Tetragonal Hg3Zn2S5 from first principles

Hg3Zn2S5 was modelled from Cd3Zn2Te5 (I-4m2; itself made from CdTe by substitution) by replacing Te by S, then replacing Cd by Hg.

How was it computed?
Structure relaxed by r2SCAN in the program VASP. Also run on that structure: the hybrid HSE06 (VASP). Relaxed separately: PBEsol (VASP) and the machine-learned potential MACE-MPA-0.

Computing times, on virtual CPUs of a shared Intel Xeon server
Method | k-points | One run
r2SCAN (VASP) | 7×7×7 | 4.2 min on 4 CPUs
PBEsol (VASP) | 7×7×7 | 3.5 min on 1 CPU
LAK (VASP) | 7×7×7 | 3.9 min on 16 CPUs
MS-PBEl (VASP) | 7×7×7 | 3.4 min on 6 CPUs
HSE06 (VASP) | 4×4×4 | 10 min on 16 CPUs
MACE-MPA-0 | n/a | under 1 s on 1 CPU
One run is the wall time to compute the 10-atom cell from scratch, at fixed geometry with those k-points, plus any analysis of its bands, orbitals and charges, which differs between methods.

Spin-orbit coupling is left out of the properties listed below, though the crystal holds Hg. The formation energy's elemental references include the S8 molecule. Optical values are for the mean permittivity over polarisations, from direct transitions, broadened by 0.1 eV or more, and lack excitons, local fields and phonons. They have a k-mesh of their own (10×10×10), which can leave them a few per cent off. For HSE06 they come from the transitions of r2SCAN, all moved by the difference between the direct gaps, which can jump by a few tenths of an eV where that gap changes its k-point or its bands. The onset of absorption is not the band gap. In tests on known crystals, it was typically 23% too low in PBEsol and 8% too low in r2SCAN, but 9% too high with the hybrid HSE06. In tests on transparent crystals, the index at 589 nm was typically 11% too high in PBEsol and 6% too high in r2SCAN, and 3 or 4% off with the hybrid HSE06. In tests on known crystals, the index and extinction at 193 nm were typically 0.1 off, and at times 0.6. A method whose gap is too narrow can find absorption in a crystal that is really transparent at that wavelength.

Where are the atoms?
Tetragonal, I-4m2 (No. 119), with a = 4.005 Å, c = 29.038 Å
Zn 4e (0, 0, 0.0977)
Hg 2b (0, 0, 1/2), 4e (0, 0, 0.3046)
S 4f (1/2, 0, 0.0548), 4f (0, 1/2, 0.1406), 2d (1/2, 0, 1/4)

Zn has 4 S at 2.36 Å; Hg has 4 S at 2.55 to 2.56 Å.

What does the calculation predict?
Property | r2SCAN | HSE06 | PBEsol | MACE-MPA-0
Band gap (eV) | 0.62 | 1.25 | 0.22 | n/a
Formation energy (eV/atom) | −0.491 | n/a | −0.413 | −0.386
Volume per atom (Å³) | 23.28 | n/a | 22.80 | 24.11
Onset of strong absorption (10 per μm), in eV | 2.26 | 2.69 | 1.95 | n/a
Reflectance at 589 nm (%) | 24.5 | 22.7 | 28.0 | n/a
Refractive index at 589 nm | 2.90 | 2.77 | 3.13 | n/a
Extinction coefficient at 193 nm | 1.84 | 1.04 | 1.63 | n/a

In r2SCAN the gap is direct; the valence edge is mainly S p; the conduction edge is mainly Hg s and S s.

What is known of its stability?
At 0 K, PBEsol finds no imaginary vibration at the zone centre.